Computed properties of NbVMo2Pt8 (Fmmm)

NbVMo2Pt8 was built from NbMoPt4 (Pmmm) by replacing 50% of the Nb by V in an ordered pattern.

How was it computed?
We optimised the atoms and lattice with plane-wave r2SCAN in VASP, keeping the symmetry. For comparison we relaxed it with the machine-learned potential PET-OMat-S and r2SCAN-L (VASP).

Computing times, on virtual CPUs of a shared Intel Xeon server
Method | k-points | One run
r2SCAN (VASP) | 7×7×7 | not given
rSCAN (Quantum ESPRESSO) | 7×7×7 | 8.5 min on 16 CPUs
r2SCAN-L (VASP) | 7×7×7 | not given
PET-OMat-S | n/a | under 1 s on 1 CPU
One run is the wall time to compute the 12-atom cell from scratch, at fixed geometry with those k-points, plus any analysis of its bands, orbitals and charges, which differs between methods.

Optical values are for the mean permittivity over polarisations, from direct transitions, broadened by 0.1 eV or more, and lack excitons, local fields and phonons. They have a k-mesh of their own (10×10×10), which can leave them a few per cent off. Free electrons have Gaussian fillings of 0.2 eV here, and an assumed damping of 0.1 eV. In tests on known metals, the reflectance of orange or red light was typically 5 points off, but up to 30 in coloured ones such as copper and gold. In tests on known crystals, the index and extinction at 193 nm were typically 0.1 off, and at times 0.6. r2SCAN-L is an orbital-free form of r2SCAN, which takes the density's Laplacian in place of the kinetic energy density. The density of states is a broadened average over interpolated bands, and can be 20% or more from the value at the Fermi level itself.

Where are the atoms?
The crystal is orthorhombic, Fmmm (No. 69), with a = 5.516 Å, b = 7.881 Å, c = 16.730 Å. Its sites are V 4a (0, 0, 0); Nb 4b (0, 0, 1/2); Mo 8f (1/4, 1/4, 1/4); Pt 8i (0, 0, 0.1670), 8i (0, 0, 0.3300), 16j (1/4, 1/4, 0.0817).

What is known of its stability?
At 0 K, PET-OMat-S finds it unstable, with imaginary vibration at the zone centre (down to 79i cm⁻¹).

What does the calculation predict?
Formation energy (eV/atom): r2SCAN gives −0.540, PET-OMat-S gives −0.501, r2SCAN-L gives −0.478
Volume per atom (Å³): r2SCAN gives 15.15, PET-OMat-S gives 15.39, r2SCAN-L gives 15.41
Reflectance at 589 nm (%): r2SCAN gives 59.6
Refractive index at 589 nm: r2SCAN gives 4.85
Extinction coefficient at 193 nm: r2SCAN gives 2.23
Density of states within 0.4 eV of E_F (states/eV per atom): r2SCAN gives 0.60, r2SCAN-L gives 0.66

It has no band gap in r2SCAN, and the states at the Fermi level are mainly Pt d and Mo d. In GPAW, PBEsol gives a refractive index at 589 nm of 4.58 (while in VASP it gives 4.99).